Relaxed structures: HfRh3

Films of HfRh3 with (111) faces were cut to different thicknesses. Each has the bulk's composition, and bare surfaces. The in-plane lattice was held at the bulk's, and all atoms relaxed.

HfRh3 (Pm-3m), relaxed in PBE (Quantum ESPRESSO):
{"group": "Pm-3m", "cell": {"a": 3.944}, "sites": [["Hf", "1a", 0, 0, 0], ["Rh", "3c", 0, 0.5, 0.5]]}

The (111) surface of HfRh3 (Pm-3m), 4.5 Å film, relaxed in PBE (Quantum ESPRESSO):
8
Lattice="5.5771 0 0 -2.7886 4.8299 0 0 0 15.2746" pbc="T T F"
Rh 0 1.645 6.563
Hf 2.789 1.61 6.577
Rh -1.364 4.007 6.563
Rh 1.364 4.007 6.563
Rh 1.425 0.823 8.711
Rh 4.152 0.823 8.711
Hf 0 3.22 8.697
Rh 2.789 3.185 8.711

The (111) surface of HfRh3 (Pm-3m), 6.8 Å film, relaxed in PBE (Quantum ESPRESSO):
12
Lattice="5.5771 0 0 -2.7886 4.8299 0 0 0 17.5492" pbc="T T F"
Rh 0 1.612 6.557
Hf 2.789 1.61 6.59
Rh -1.392 4.024 6.557
Rh 1.392 4.024 6.557
Rh 1.394 0.805 8.775
Rh 4.183 0.805 8.775
Hf 0 3.22 8.775
Rh 2.789 3.22 8.775
Hf 0 0 10.959
Rh -1.392 2.416 10.992
Rh 1.392 2.416 10.992
Rh 0 4.828 10.992

The (111) surface of HfRh3 (Pm-3m), 9.1 Å film, relaxed in PBE (Quantum ESPRESSO):
16
Lattice="5.5771 0 0 -2.7886 4.8299 0 0 0 19.8237" pbc="T T F"
Rh 0 1.61 6.549
Rh -1.395 4.025 6.549
Rh 1.395 4.025 6.549
Hf 2.789 1.61 6.615
Hf 0 3.22 8.728
Rh 1.402 0.809 8.785
Rh 4.175 0.809 8.785
Rh 2.789 3.211 8.785
Rh 2.789 0.009 11.038
Rh 1.402 2.411 11.038
Rh 4.175 2.411 11.038
Hf 0 0 11.096
Hf 2.789 1.61 13.208
Rh 0 1.61 13.275
Rh -1.394 4.025 13.275
Rh 1.394 4.025 13.275
